Relaxed structures: BaNi4O8

In BaNi4O8, one Ni atom in 8 (site 1 of 2) was replaced by S, Mn or Sn. All runs used one cell of 26 atoms, in which the atoms and the lattice relaxed.

S substituting for Ni (site 1 of 2) in BaNi4O8 (R-3m), 1 in 8, spin-polarized, relaxed in PBEsol:
{"group": "R-3m", "cell": {"a": 5.659, "c": 36.311}, "sites": [["Ba", "6c", 0, 0, 0.251], ["Ni", "3b", 0, 0, 0.5], ["Ni", "9d", 0, 0.5, 0.5], ["Ni", "9e", 0, 0.5, 0], ["O", "6c", 0, 0, 0.1401], ["O", "6c", 0, 0, 0.3575], ["O", "18h", 0.01, 0.505, 0.8601], ["O", "18h", 0.0496, 0.5248, 0.64], ["S", "3a", 0, 0, 0]]}

Mn substituting for Ni (site 1 of 2) in BaNi4O8 (R-3m), 1 in 8, spin-polarized, relaxed in PBEsol:
{"group": "C2/m", "cell": {"a": 9.961, "b": 5.579, "c": 12.81, "beta": 105.54}, "sites": [["Ba", "4i", 0.2469, 0.5, 0.7525], ["Mn", "2b", 0, 0.5, 0], ["Ni", "2a", 0, 0, 0], ["Ni", "2c", 0, 0, 0.5], ["Ni", "2d", 0, 0.5, 0.5], ["Ni", "4e", 0.25, 0.25, 0], ["Ni", "4f", 0.25, 0.25, 0.5], ["O", "4i", 0.1365, 0.5, 0.9219], ["O", "4i", 0.1424, 0, 0.9264], ["O", "4i", 0.1436, 0.5, 0.4214], ["O", "4i", 0.1504, 0, 0.4176], ["O", "8j", 0.1008, 0.2491, 0.0839], ["O", "8j", 0.1117, 0.2469, 0.5755]]}

Sn substituting for Ni (site 1 of 2) in BaNi4O8 (R-3m), 1 in 8, spin-polarized, relaxed in PBEsol:
26
Lattice="5.7818 0.0256 -0.0641 -2.9131 -4.9947 0.0703 3.0385 1.7702 -12.4971" pbc="T T T"
O 5.963 -1.641 -10.461
O 7.366 1.026 -10.468
O 4.305 0.879 -10.448
O 2.973 -1.596 -10.274
Ni 4.423 -2.399 -9.37
Ni 2.989 0.086 -9.373
Sn 5.88 0.098 -9.405
Ni 1.532 -2.412 -9.337
O 0.091 -3.227 -8.401
O 2.883 -3.157 -8.278
O 4.394 -0.83 -8.341
O 1.673 -0.708 -8.297
Ba 3.023 -1.567 -6.198
O 4.352 -2.498 -4.06
O 1.58 -2.395 -4.108
O 5.77 0.017 -4.101
O 2.86 0.066 -4.072
Ni 4.361 -0.787 -3.156
Ni 0.013 -3.297 -3.089
Ni 2.904 -3.284 -3.121
Ni 1.47 -0.799 -3.124
O 1.456 -4.07 -2.182
O 0.08 -1.665 -2.177
O 2.951 -1.59 -2.211
O -1.553 -4.199 -2.07
Ba 5.698 -0.006 -0.114
